Relaxed structures: Pb2SnTiO6

In Pb2SnTiO6, every Sn atom was replaced by Zr or Nb. Each began in the structure of Pb2SnTiO6, and the atoms and the lattice relaxed within its symmetry.

Pb2NbTiO6 (R3m), relaxed in PBEsol (VASP):
{"group": "R3m", "cell": {"a": 5.628, "c": 13.827}, "sites": [["Nb", "3a", 0, 0, 0.9935], ["O", "9b", 0.0006, 0.5003, 0.7465], ["O", "9b", 0.0044, 0.5022, 0.2455], ["Pb", "3a", 0, 0, 0.2345], ["Pb", "3a", 0, 0, 0.7346], ["Ti", "3a", 0, 0, 0.4935]]}
